Computed properties of MoRu2RhAl2 (P4mm)

MoRu2RhAl2 was derived from NbRu2RhAl2 (P4mm; itself made from RuAl by substitution) by replacing Nb by Mo.

Method
We optimised the atoms and lattice with plane-wave r2SCAN in VASP, keeping the symmetry. For comparison we relaxed it with PBEsol (VASP), the machine-learned potential PET-OMat-S and SG4 (VASP).

Computing times, on virtual CPUs of a shared Intel Xeon server
Method | k-points | One run
r2SCAN (VASP) | 12×12×4 | 3.3 min on 1 CPU
PBEsol (VASP) | 12×12×4 | 80 s on 1 CPU
SG4 (VASP) | 12×12×4 | 92 s on 1 CPU
r2SCAN+rVV10 (VASP) | 12×12×4 | 4.1 min on 1 CPU
PET-OMat-S | n/a | under 1 s on 1 CPU
One run is the wall time to compute the 6-atom cell from scratch, at fixed geometry with those k-points, plus any analysis of its bands, orbitals and charges, which differs between methods.

SG4 is a GGA for solids, built on the semiclassical atom's expansion to fourth order. The density of states is a broadened average over interpolated bands, and can be 20% or more from the value at the Fermi level itself.

Structure
{"space_group": "P4mm (No. 99)", "abc_angstrom": [2.939, 2.939, 9.512], "angles": [90, 90, 90], "sites": [["Al", "1a", 0, 0, 0.3439], ["Al", "1a", 0, 0, 0.6545], ["Mo", "1a", 0, 0, 0.0056], ["Ru", "1b", 0.5, 0.5, 0.1804], ["Ru", "1b", 0.5, 0.5, 0.4989], ["Rh", "1b", 0.5, 0.5, 0.8167]]}

Properties
Property | Method and value
Formation energy (eV/atom) | r2SCAN gives −0.588, PBEsol gives −0.526, PET-OMat-S gives −0.523, SG4 gives −0.516
Volume per atom (Å³) | r2SCAN gives 13.69, PBEsol gives 13.54, PET-OMat-S gives 13.96, SG4 gives 13.53
Bulk modulus (GPa) | PET-OMat-S gives 217
Density of states at E_F (states/eV per atom) | r2SCAN gives 0.53, PBEsol gives 0.57, SG4 gives 0.57

It has no band gap in r2SCAN, and the states at the Fermi level are mainly Ru d and Mo d.

Stability
At 0 K, PET-OMat-S finds no imaginary vibration in a supercell of 24 atoms.